Relaxed structures: Mg2MnIr5B2

One point defect at a time was put into Mg2MnIr5B2: Mn-on-Mg antisite; B-on-Mn antisite; Ir-on-Mn antisite. The perfect cell has 40 atoms. Its lattice was held, and the atoms relaxed.

Mg2MnIr5B2 (P4/mbm), spin-polarized, not the ground state, relaxed in PBEsol:
{"group": "P4/mbm", "cell": {"a": 9.355, "c": 2.901}, "sites": [["B", "4g", 0.1255, 0.3745, 0], ["Ir", "2c", 0, 0.5, 0.5], ["Ir", "8j", 0.0708, 0.2136, 0.5], ["Mg", "4g", 0.1766, 0.6766, 0], ["Mn", "2a", 0, 0, 0]]}

A neutral Mn-on-Mg antisite in Mg2MnIr5B2 (P4/mbm), 40-atom cell, spin-polarized, not the ground state, relaxed in PBEsol:
{"group": "Amm2", "cell": {"a": 5.803, "b": 13.23, "c": 13.23}, "sites": [["B", "2a", 0, 0, 0.1251], ["B", "2a", 0, 0, 0.8737], ["B", "2b", 0.5, 0, 0.1249], ["B", "2b", 0.5, 0, 0.8743], ["B", "4d", 0, 0.1258, 0.5], ["B", "4e", 0.5, 0.1254, 0.5011], ["Ir", "4c", 0.2478, 0, 0.5019], ["Ir", "4c", 0.2501, 0, 0.9991], ["Ir", "8f", 0.2485, 0.1772, 0.6091], ["Ir", "8f", 0.2487, 0.1069, 0.819], ["Ir", "8f", 0.2503, 0.1077, 0.1778], ["Ir", "8f", 0.2513, 0.1784, 0.3929], ["Mg", "2a", 0, 0, 0.3235], ["Mg", "2b", 0.5, 0, 0.3238], ["Mg", "2b", 0.5, 0, 0.6762], ["Mg", "4d", 0, 0.1769, 0.9996], ["Mg", "4e", 0.5, 0.1768, 0.0001], ["Mn", "2a", 0, 0, 0.6775], ["Mn", "4d", 0, 0.2488, 0.2507], ["Mn", "4e", 0.5, 0.2492, 0.2504]]}

A neutral B-on-Mn antisite in Mg2MnIr5B2 (P4/mbm), 40-atom cell, spin-polarized, not the ground state, relaxed in PBEsol:
{"group": "P4/m", "cell": {"a": 9.355, "c": 5.803}, "sites": [["B", "1a", 0, 0, 0], ["B", "4j", 0.1248, 0.374, 0], ["B", "4k", 0.1205, 0.3649, 0.5], ["Ir", "4i", 0, 0.5, 0.2507], ["Ir", "8l", 0.0667, 0.2068, 0.2422], ["Ir", "8l", 0.2848, 0.4261, 0.2529], ["Mg", "4j", 0.1802, 0.6716, 0], ["Mg", "4k", 0.1737, 0.6797, 0.5], ["Mn", "1b", 0, 0, 0.5], ["Mn", "1c", 0.5, 0.5, 0], ["Mn", "1d", 0.5, 0.5, 0.5]]}

A neutral Ir-on-Mn antisite in Mg2MnIr5B2 (P4/mbm), 40-atom cell, spin-polarized, not the ground state, relaxed in PBEsol:
{"group": "P4/m", "cell": {"a": 9.355, "c": 5.803}, "sites": [["B", "4j", 0.127, 0.3774, 0], ["B", "4k", 0.1283, 0.379, 0.5], ["Ir", "1a", 0, 0, 0], ["Ir", "4i", 0, 0.5, 0.2506], ["Ir", "8l", 0.0732, 0.218, 0.2518], ["Ir", "8l", 0.2867, 0.4309, 0.2497], ["Mg", "4j", 0.1777, 0.676, 0], ["Mg", "4k", 0.1778, 0.6762, 0.5], ["Mn", "1b", 0, 0, 0.5], ["Mn", "1c", 0.5, 0.5, 0], ["Mn", "1d", 0.5, 0.5, 0.5]]}
